Relaxed structures: KTaO3

In KTaO3, a fraction x of the Ta atoms was replaced by Nb. Every composition used one cell of 10 atoms with 2 of these sites, and the atoms and the lattice relaxed.

KTaO3 (Pm-3m), relaxed in vdW-DF-cx (VASP):
{"group": "Pm-3m", "cell": {"a": 3.998}, "sites": [["K", "1a", 0, 0, 0], ["O", "3c", 0, 0.5, 0.5], ["Ta", "1b", 0.5, 0.5, 0.5]]}

KTaO3 (Pm-3m), relaxed in PBE0 (VASP):
{"group": "Pm-3m", "cell": {"a": 3.987}, "sites": [["K", "1a", 0, 0, 0], ["O", "3c", 0, 0.5, 0.5], ["Ta", "1b", 0.5, 0.5, 0.5]]}

K2TaNbO6 (Fm-3m), relaxed in HSE06 (VASP):
{"group": "Fm-3m", "cell": {"a": 7.968}, "sites": [["K", "8c", 0.25, 0.25, 0.25], ["Nb", "4a", 0, 0, 0], ["O", "24e", 0, 0, 0.2497], ["Ta", "4b", 0, 0, 0.5]]}

K2TaNbO6 (Fm-3m), relaxed in vdW-DF-cx (VASP):
{"group": "Fm-3m", "cell": {"a": 8.026}, "sites": [["K", "8c", 0.25, 0.25, 0.25], ["Nb", "4a", 0, 0, 0], ["O", "24e", 0, 0, 0.251], ["Ta", "4b", 0, 0, 0.5]]}

K2TaNbO6 (Fm-3m), relaxed in SCAN+rVV10 (VASP):
{"group": "Fm-3m", "cell": {"a": 7.963}, "sites": [["K", "8c", 0.25, 0.25, 0.25], ["Nb", "4a", 0, 0, 0], ["O", "24e", 0, 0, 0.2502], ["Ta", "4b", 0, 0, 0.5]]}

K2TaNbO6 (Fm-3m), relaxed in PBE0 (VASP):
{"group": "Fm-3m", "cell": {"a": 7.967}, "sites": [["K", "8c", 0.25, 0.25, 0.25], ["Nb", "4a", 0, 0, 0], ["O", "24e", 0, 0, 0.2497], ["Ta", "4b", 0, 0, 0.5]]}

KNbO3 (Pm-3m), relaxed in vdW-DF-cx (VASP):
{"group": "Pm-3m", "cell": {"a": 4.027}, "sites": [["K", "1a", 0, 0, 0], ["Nb", "1b", 0.5, 0.5, 0.5], ["O", "3c", 0, 0.5, 0.5]]}

KNbO3 (Pm-3m), relaxed in SCAN+rVV10 (VASP):
{"group": "Pm-3m", "cell": {"a": 3.985}, "sites": [["K", "1a", 0, 0, 0], ["Nb", "1b", 0.5, 0.5, 0.5], ["O", "3c", 0, 0.5, 0.5]]}

KNbO3 (Pm-3m), relaxed in PBE0 (VASP):
{"group": "Pm-3m", "cell": {"a": 3.98}, "sites": [["K", "1a", 0, 0, 0], ["Nb", "1b", 0.5, 0.5, 0.5], ["O", "3c", 0, 0.5, 0.5]]}
